Relaxed structures: Ce2Cu3Zn

Films of Ce2Cu3Zn with (010) faces were cut to different thicknesses. Each has the bulk's composition, and bare surfaces. Indices refer to the conventional cell of the ordered crystal (Cm). The in-plane lattice was held at the bulk's, and all atoms relaxed.

The (010) surface of Ce2Cu3Zn (Cm), 4.4 Å film, relaxed in PBEsol (VASP):
12
Lattice="7.6455 -0.0003 0 -0.1566 6.2994 0 0 0 15.2069" pbc="T T F"
Zn 6.07 4.566 6.126
Ce 5.18 1.273 6.43
Cu 3.696 4.612 6.601
Cu 0.066 2.921 6.698
Ce 1.101 6.079 6.728
Cu 2.453 2.596 6.841
Cu 6.197 5.745 8.365
Ce 5.002 2.929 8.479
Cu 3.81 6.071 8.509
Cu 7.597 1.462 8.606
Ce 1.279 4.423 8.777
Zn 2.325 1.417 9.081

The (010) surface of Ce2Cu3Zn (Cm), 8.8 Å film, relaxed in PBEsol (VASP):
24
Lattice="7.6455 -0.0003 0 -0.1566 6.2994 0 0 0 19.6206" pbc="T T F"
Zn 6.406 5.932 6.182
Cu 1.31 0.364 6.601
Ce 4.079 1.361 6.593
Cu 1.084 2.937 6.55
Cu 6.315 3.371 6.586
Ce 3.525 4.969 6.59
Zn 2.449 2.923 8.593
Cu 4.956 3.357 8.648
Ce 7.373 1.436 8.676
Ce -0.009 4.878 8.69
Cu 2.559 0.219 8.825
Cu 4.885 6.049 8.848
Cu 1.141 2.899 10.772
Cu 6.303 3.369 10.796
Ce 3.892 1.728 10.931
Ce 3.472 4.585 10.945
Cu 1.211 0.207 10.973
Zn 6.194 6.072 11.028
Cu 2.571 0.222 13.035
Ce 7.426 1.819 13.03
Cu 5.055 3.514 13.019
Ce 0.178 4.511 13.028
Cu 4.829 6.086 13.07
Zn 2.662 2.782 13.439
